Relaxed structures: Ba2NbO4

In Ba2NbO4, every Ba atom was replaced by Ca or Pb. Each began in the structure of Ba2NbO4, and the atoms and the lattice relaxed within its symmetry.

Ba2NbO4 (I4/mmm), relaxed in PBEsol (VASP):
{"group": "I4/mmm", "cell": {"a": 4.079, "c": 13.207}, "sites": [["Ba", "4e", 0, 0, 0.3544], ["Nb", "2a", 0, 0, 0], ["O", "4c", 0, 0.5, 0], ["O", "4e", 0, 0, 0.1545]]}

Ba2NbO4 (I4/mmm), relaxed in BEEF-vdW (VASP):
{"group": "I4/mmm", "cell": {"a": 4.144, "c": 13.486}, "sites": [["Ba", "4e", 0, 0, 0.3544], ["Nb", "2a", 0, 0, 0], ["O", "4c", 0, 0.5, 0], ["O", "4e", 0, 0, 0.1538]]}

Ba2NbO4 (I4/mmm), relaxed in LAK (VASP):
{"group": "I4/mmm", "cell": {"a": 4.15, "c": 13.503}, "sites": [["Ba", "4e", 0, 0, 0.3535], ["Nb", "2a", 0, 0, 0], ["O", "4c", 0, 0.5, 0], ["O", "4e", 0, 0, 0.1533]]}

Ba2NbO4 (I4/mmm), relaxed in LDA (SIESTA):
{"group": "I4/mmm", "cell": {"a": 4.047, "c": 13.165}, "sites": [["Ba", "4e", 0, 0, 0.3541], ["Nb", "2a", 0, 0, 0], ["O", "4c", 0, 0.5, 0], ["O", "4e", 0, 0, 0.1549]]}

Ca2NbO4 (I4/mmm), unstable to distortion according to a learned potential, relaxed in BEEF-vdW (VASP):
{"group": "I4/mmm", "cell": {"a": 4.016, "c": 12.086}, "sites": [["Ca", "4e", 0, 0, 0.3535], ["Nb", "2a", 0, 0, 0], ["O", "4c", 0, 0.5, 0], ["O", "4e", 0, 0, 0.1703]]}

Ca2NbO4 (I4/mmm), unstable to distortion according to a learned potential, relaxed in LDA (SIESTA):
{"group": "I4/mmm", "cell": {"a": 3.928, "c": 11.77}, "sites": [["Ca", "4e", 0, 0, 0.3551], ["Nb", "2a", 0, 0, 0], ["O", "4c", 0, 0.5, 0], ["O", "4e", 0, 0, 0.1714]]}

Pb2NbO4 (I4/mmm), unstable to distortion according to a learned potential, relaxed in BEEF-vdW (VASP):
{"group": "I4/mmm", "cell": {"a": 4.043, "c": 13.409}, "sites": [["Nb", "2a", 0, 0, 0], ["O", "4c", 0, 0.5, 0], ["O", "4e", 0, 0, 0.152], ["Pb", "4e", 0, 0, 0.3412]]}

Pb2NbO4 (I4/mmm), unstable to distortion according to a learned potential, relaxed in LAK (VASP):
{"group": "I4/mmm", "cell": {"a": 4.054, "c": 13.408}, "sites": [["Nb", "2a", 0, 0, 0], ["O", "4c", 0, 0.5, 0], ["O", "4e", 0, 0, 0.1514], ["Pb", "4e", 0, 0, 0.341]]}

Pb2NbO4 (I4/mmm), unstable to distortion according to a learned potential, relaxed in LDA (SIESTA):
{"group": "I4/mmm", "cell": {"a": 3.963, "c": 13.007}, "sites": [["Nb", "2a", 0, 0, 0], ["O", "4c", 0, 0.5, 0], ["O", "4e", 0, 0, 0.1546], ["Pb", "4e", 0, 0, 0.3433]]}

Pb2NbO4 (I4/mmm), held on the lattice of Ba2NbO4, relaxed in r2SCAN (VASP):
{"group": "I4/mmm", "cell": {"a": 4.107, "c": 13.359}, "sites": [["Nb", "2a", 0, 0, 0], ["O", "4c", 0, 0.5, 0], ["O", "4e", 0, 0, 0.1504], ["Pb", "4e", 0, 0, 0.3424]]}

Pb2NbO4 (I4/mmm), held on the lattice of Ba2NbO4, relaxed in PBEsol (VASP):
{"group": "I4/mmm", "cell": {"a": 4.079, "c": 13.207}, "sites": [["Nb", "2a", 0, 0, 0], ["O", "4c", 0, 0.5, 0], ["O", "4e", 0, 0, 0.1521], ["Pb", "4e", 0, 0, 0.3425]]}

Pb2NbO4 (I4/mmm), held on the lattice of Ba2NbO4, relaxed in BEEF-vdW (VASP):
{"group": "I4/mmm", "cell": {"a": 4.143, "c": 13.486}, "sites": [["Nb", "2a", 0, 0, 0], ["O", "4c", 0, 0.5, 0], ["O", "4e", 0, 0, 0.1499], ["Pb", "4e", 0, 0, 0.3433]]}

Pb2NbO4 (I4/mmm), held on the lattice of Ba2NbO4, relaxed in LDA (SIESTA):
{"group": "I4/mmm", "cell": {"a": 4.047, "c": 13.166}, "sites": [["Nb", "2a", 0, 0, 0], ["O", "4c", 0, 0.5, 0], ["O", "4e", 0, 0, 0.1525], ["Pb", "4e", 0, 0, 0.3445]]}
